Relaxed structures: In2GaAlN4

In In2GaAlN4, a fraction x of the In atoms was replaced by Y. Every composition used one cell of 8 atoms with 2 of these sites, and the atoms and the lattice relaxed.

In2GaAlN4 (Cm), relaxed in PBEsol (VASP):
{"group": "Cm", "cell": {"a": 12.373, "b": 3.331, "c": 5.768, "beta": 117.78}, "sites": [["Al", "2a", 0.4991, 0.5, 0.3325], ["Ga", "2a", 0.499, 0, 0.8317], ["In", "2a", 0.2482, 0.5, 0.4138], ["In", "2a", 0.2503, 0, 0.9183], ["N", "2a", 0.0494, 0.5, 0.2229], ["N", "2a", 0.052, 0, 0.7119], ["N", "2a", 0.324, 0, 0.6568], ["N", "2a", 0.3281, 0.5, 0.1621]]}

In2GaAlN4 (Cm), relaxed in r2SCAN (VASP):
{"group": "Cm", "cell": {"a": 12.394, "b": 3.337, "c": 5.779, "beta": 117.79}, "sites": [["Al", "2a", 0.4987, 0.5, 0.3323], ["Ga", "2a", 0.4989, 0, 0.8312], ["In", "2a", 0.2482, 0.5, 0.4138], ["In", "2a", 0.2507, 0, 0.9187], ["N", "2a", 0.0492, 0.5, 0.2236], ["N", "2a", 0.052, 0, 0.7109], ["N", "2a", 0.3239, 0, 0.6566], ["N", "2a", 0.3285, 0.5, 0.1627]]}

YInGaAlN4 (Cm), relaxed in r2SCAN (VASP):
{"group": "Cm", "cell": {"a": 12.497, "b": 3.406, "c": 5.826, "beta": 116.92}, "sites": [["Al", "2a", 0.4993, 0.5, 0.3363], ["Ga", "2a", 0.4961, 0, 0.8211], ["In", "2a", 0.2493, 0.5, 0.4163], ["N", "2a", 0.0474, 0, 0.7053], ["N", "2a", 0.0494, 0.5, 0.2215], ["N", "2a", 0.3231, 0, 0.65], ["N", "2a", 0.3333, 0.5, 0.1724], ["Y", "2a", 0.2522, 0, 0.9272]]}

Y2GaAlN4 (Cm), relaxed in PBEsol (VASP):
{"group": "Cm", "cell": {"a": 12.442, "b": 3.488, "c": 6.051, "beta": 119.08}, "sites": [["Al", "2a", 0.4973, 0.5, 0.6626], ["Ga", "2a", 0.0001, 0.5, 0.1689], ["N", "2a", 0.0425, 0.5, 0.8656], ["N", "2a", 0.0455, 0, 0.3879], ["N", "2a", 0.3242, 0, 0.9918], ["N", "2a", 0.3265, 0.5, 0.4921], ["Y", "2a", 0.2555, 0.5, 0.0897], ["Y", "2a", 0.2584, 0, 0.5914]]}

Y2GaAlN4 (Cm), relaxed in r2SCAN (VASP):
{"group": "Cm", "cell": {"a": 12.517, "b": 3.498, "c": 6.071, "beta": 118.94}, "sites": [["Al", "2a", 0.4964, 0.5, 0.6608], ["Ga", "2a", 0.4995, 0, 0.1689], ["N", "2a", 0.042, 0.5, 0.8637], ["N", "2a", 0.0459, 0, 0.3892], ["N", "2a", 0.3248, 0, 0.9931], ["N", "2a", 0.3274, 0.5, 0.4927], ["Y", "2a", 0.2549, 0.5, 0.0893], ["Y", "2a", 0.2591, 0, 0.5923]]}
